Relaxed structures: Nb3CN2

In Nb3CN2, one N atom in 8 (site 1 of 2) was replaced by H or As. All runs used one cell of 24 atoms, in which the atoms and the lattice relaxed.

Nb3CN2 (P21), relaxed in PBEsol:
{"group": "P2_1", "cell": {"a": 2.997, "b": 5.449, "c": 7.928, "beta": 100.88}, "sites": [["C", "2a", 0.1657, 0.5, 0.3315], ["N", "2a", 0.1658, 0.9993, 0.3315], ["N", "2a", 0.4997, 0.0008, 0.9996], ["Nb", "2a", 0.0557, 0.7488, 0.1113], ["Nb", "2a", 0.2781, 0.2462, 0.5562], ["Nb", "2a", 0.389, 0.755, 0.778]]}

Nb3CN2 (P21), relaxed in r2SCAN+SOC:
{"group": "P2_1", "cell": {"a": 3.014, "b": 5.504, "c": 7.967, "beta": 100.87}, "sites": [["C", "2a", 0.1657, 0.4999, 0.3315], ["N", "2a", 0.1656, 0.9992, 0.331], ["N", "2a", 0.4999, 0.001, 0.9999], ["Nb", "2a", 0.0559, 0.7486, 0.1116], ["Nb", "2a", 0.2782, 0.2453, 0.5565], ["Nb", "2a", 0.389, 0.756, 0.7778]]}

Nb3CN2 (P21), relaxed in HSE06:
{"group": "P2_1", "cell": {"a": 2.997, "b": 5.46, "c": 7.92, "beta": 100.87}, "sites": [["C", "2a", 0.1656, 0.4999, 0.3313], ["N", "2a", 0.1657, 0.9992, 0.3312], ["N", "2a", 0.4998, 0.0011, 0.9997], ["Nb", "2a", 0.056, 0.7489, 0.1115], ["Nb", "2a", 0.2782, 0.2451, 0.5567], ["Nb", "2a", 0.3892, 0.7558, 0.7779]]}

H substituting for N (site 1 of 2) in Nb3CN2 (P21), 1 in 8, relaxed in r2SCAN:
24
Lattice="6.0582 0.0025 -0.0016 3.0305 -0.0009 -5.4714 1.5178 7.8413 0.0026" pbc="T T T"
N 6.047 2.585 -5.464
N 9.102 2.592 -5.469
C 7.575 5.244 -5.408
Nb 3.036 0.88 -4.098
Nb 6.053 0.859 -4.09
Nb 7.571 3.422 -4.076
Nb 4.548 3.486 -4.075
Nb 6.019 6.104 -4.134
Nb 9.13 6.109 -4.135
N 1.532 0.011 -2.742
N 4.527 0.01 -2.744
C 3.04 2.597 -2.738
C 6.051 2.596 -2.736
N 4.547 5.245 -2.725
H 7.58 5.242 -2.727
Nb 4.541 1.738 -1.405
Nb 1.52 1.764 -1.406
Nb 4.545 6.965 -1.351
Nb 7.581 7.017 -1.392
Nb 3.073 4.358 -1.334
Nb 6.019 4.356 -1.33
C 1.517 5.238 -0.05
N 1.526 0.008 -0.014
N 4.533 0.005 -0.009

H substituting for N (site 1 of 2) in Nb3CN2 (P21), 1 in 8, relaxed in PBEsol:
24
Lattice="6.0282 0.0022 -0.0013 3.0152 -0.002 -5.4061 1.5098 7.8087 0.0041" pbc="T T T"
N 6.016 2.574 -5.398
N 9.057 2.58 -5.404
C 7.537 5.22 -5.338
Nb 3.02 0.874 -4.05
Nb 5.991 6.082 -4.076
Nb 9.082 6.086 -4.078
Nb 6.023 0.851 -4.041
Nb 7.533 3.41 -4.032
Nb 4.525 3.476 -4.034
N 1.525 0.013 -2.707
N 4.504 0.01 -2.708
C 3.026 2.587 -2.706
C 6.019 2.585 -2.704
N 4.524 5.219 -2.692
H 7.54 5.209 -2.695
Nb 4.518 1.729 -1.381
Nb 1.513 1.755 -1.384
Nb 7.544 6.991 -1.372
Nb 3.054 4.336 -1.322
Nb 5.992 4.333 -1.319
Nb 4.523 6.934 -1.333
C 1.51 5.217 -0.054
N 1.519 0.009 -0.012
N 4.511 0.006 -0.007

H substituting for N (site 1 of 2) in Nb3CN2 (P21), 1 in 8, relaxed in r2SCAN+SOC:
24
Lattice="6.0575 0.0026 -0.0017 3.0302 -0.0008 -5.472 1.5177 7.8404 0.0025" pbc="T T T"
N 6.046 2.585 -5.464
N 9.101 2.591 -5.47
C 7.574 5.243 -5.408
Nb 3.036 0.88 -4.099
Nb 6.053 0.859 -4.09
Nb 7.57 3.421 -4.077
Nb 4.548 3.486 -4.076
Nb 6.018 6.103 -4.134
Nb 9.13 6.108 -4.136
N 1.532 0.011 -2.743
N 4.527 0.009 -2.744
C 3.04 2.597 -2.738
C 6.05 2.596 -2.736
N 4.546 5.244 -2.725
H 7.578 5.244 -2.727
Nb 4.54 1.738 -1.405
Nb 1.52 1.763 -1.407
Nb 4.545 6.964 -1.352
Nb 7.58 7.016 -1.392
Nb 3.073 4.358 -1.333
Nb 6.018 4.355 -1.331
N 1.526 0.009 -0.014
N 4.533 0.005 -0.009
C 1.517 5.237 -0.05

H substituting for N (site 1 of 2) in Nb3CN2 (P21), 1 in 8, relaxed in HSE06:
24
Lattice="6.0234 0.0031 -0.0024 3.0138 -0.0004 -5.4339 1.5098 7.7904 0.0021" pbc="T T T"
N 6.014 2.57 -5.426
N 9.049 2.577 -5.432
C 7.532 5.21 -5.372
Nb 3.019 0.876 -4.071
Nb 6.019 0.855 -4.062
Nb 7.528 3.398 -4.051
Nb 5.982 6.065 -4.108
Nb 9.082 6.071 -4.11
Nb 4.523 3.461 -4.045
N 1.524 0.013 -2.724
N 4.501 0.011 -2.726
C 3.023 2.58 -2.719
C 6.017 2.579 -2.717
N 4.522 5.21 -2.707
H 7.538 5.214 -2.709
Nb 4.515 1.725 -1.395
Nb 1.513 1.751 -1.397
Nb 7.538 6.974 -1.382
Nb 3.058 4.33 -1.322
Nb 5.982 4.327 -1.318
Nb 4.52 6.922 -1.345
N 1.517 0.008 -0.015
N 4.508 0.004 -0.01
C 1.509 5.204 -0.05

As substituting for N (site 1 of 2) in Nb3CN2 (P21), 1 in 8, relaxed in r2SCAN:
24
Lattice="6.1407 -0.0002 0.0041 3.0666 -0.0089 -5.5934 1.5349 7.9771 0.0136" pbc="T T T"
N 6.112 2.572 -5.578
N 9.233 2.578 -5.575
Nb 6.037 6.265 -4.329
Nb 9.309 6.269 -4.328
Nb 3.077 0.894 -4.167
Nb 6.129 0.873 -4.167
Nb 7.669 3.36 -4.229
Nb 4.603 3.507 -4.137
N 1.551 0.031 -2.797
N 4.588 0.023 -2.799
C 3.077 2.63 -2.791
C 6.128 2.618 -2.79
N 4.602 5.336 -2.782
As 7.674 5.328 -2.781
Nb 1.544 1.776 -1.443
Nb 4.594 1.762 -1.444
Nb 4.603 7.099 -1.401
Nb 3.172 4.359 -1.252
Nb 6.037 4.352 -1.251
Nb 7.678 7.258 -1.301
N 1.564 0.055 -0.007
N 4.577 0.051 -0.007
C 1.537 5.3 0.001
C 4.605 5.373 0.011

As substituting for N (site 1 of 2) in Nb3CN2 (P21), 1 in 8, relaxed in PBEsol:
24
Lattice="6.1112 0.0001 0.0033 3.0526 -0.0077 -5.5341 1.5279 7.9299 0.0118" pbc="T T T"
N 6.079 2.554 -5.521
N 9.194 2.561 -5.52
C 7.635 5.33 -5.509
Nb 6.007 6.234 -4.279
Nb 9.267 6.238 -4.277
Nb 7.633 3.348 -4.203
Nb 3.064 0.889 -4.124
Nb 6.1 0.866 -4.121
Nb 4.582 3.501 -4.1
N 1.543 0.027 -2.766
N 4.567 0.018 -2.767
C 3.063 2.621 -2.765
C 6.099 2.609 -2.764
N 4.581 5.301 -2.753
As 7.638 5.291 -2.752
Nb 4.571 1.75 -1.426
Nb 1.537 1.767 -1.428
Nb 4.582 7.053 -1.384
Nb 7.641 7.214 -1.285
Nb 3.16 4.33 -1.241
Nb 6.006 4.324 -1.241
N 1.56 0.059 -0.007
N 4.551 0.055 -0.006
C 1.529 5.271 -0.013

As substituting for N (site 1 of 2) in Nb3CN2 (P21), 1 in 8, relaxed in r2SCAN+SOC:
24
Lattice="6.1416 -0.0003 0.004 3.0672 -0.009 -5.5937 1.535 7.9772 0.0136" pbc="T T T"
N 6.113 2.572 -5.578
N 9.234 2.578 -5.576
Nb 6.038 6.265 -4.33
Nb 9.31 6.269 -4.328
Nb 3.078 0.894 -4.168
Nb 6.13 0.873 -4.167
Nb 7.671 3.36 -4.23
Nb 4.603 3.508 -4.136
N 1.551 0.031 -2.797
N 4.589 0.023 -2.799
C 3.078 2.63 -2.791
C 6.128 2.618 -2.791
N 4.603 5.336 -2.782
As 7.675 5.327 -2.781
Nb 1.544 1.776 -1.443
Nb 4.594 1.763 -1.444
Nb 4.604 7.098 -1.4
Nb 3.173 4.36 -1.252
Nb 6.038 4.352 -1.25
Nb 7.679 7.258 -1.302
N 1.564 0.055 -0.008
N 4.577 0.051 -0.007
C 1.537 5.3 0.001
C 4.605 5.372 0.012

As substituting for N (site 1 of 2) in Nb3CN2 (P21), 1 in 8, relaxed in HSE06:
24
Lattice="6.108 0.0003 0.0054 3.0491 -0.0108 -5.5515 1.5274 7.926 0.0169" pbc="T T T"
N 6.079 2.551 -5.536
N 9.182 2.558 -5.534
C 7.629 5.326 -5.532
Nb 6.002 6.225 -4.292
Nb 9.262 6.229 -4.29
Nb 7.628 3.333 -4.2
Nb 3.06 0.884 -4.136
Nb 6.096 0.863 -4.134
Nb 4.578 3.476 -4.106
N 1.541 0.029 -2.775
N 4.564 0.022 -2.777
C 3.06 2.615 -2.77
C 6.095 2.603 -2.769
N 4.578 5.3 -2.757
As 7.634 5.288 -2.757
Nb 1.536 1.765 -1.432
Nb 4.569 1.754 -1.432
Nb 4.578 7.059 -1.386
Nb 7.637 7.214 -1.29
Nb 3.159 4.334 -1.236
Nb 6.001 4.327 -1.235
N 1.555 0.057 -0.006
N 4.554 0.053 -0.004
C 1.53 5.27 0.001
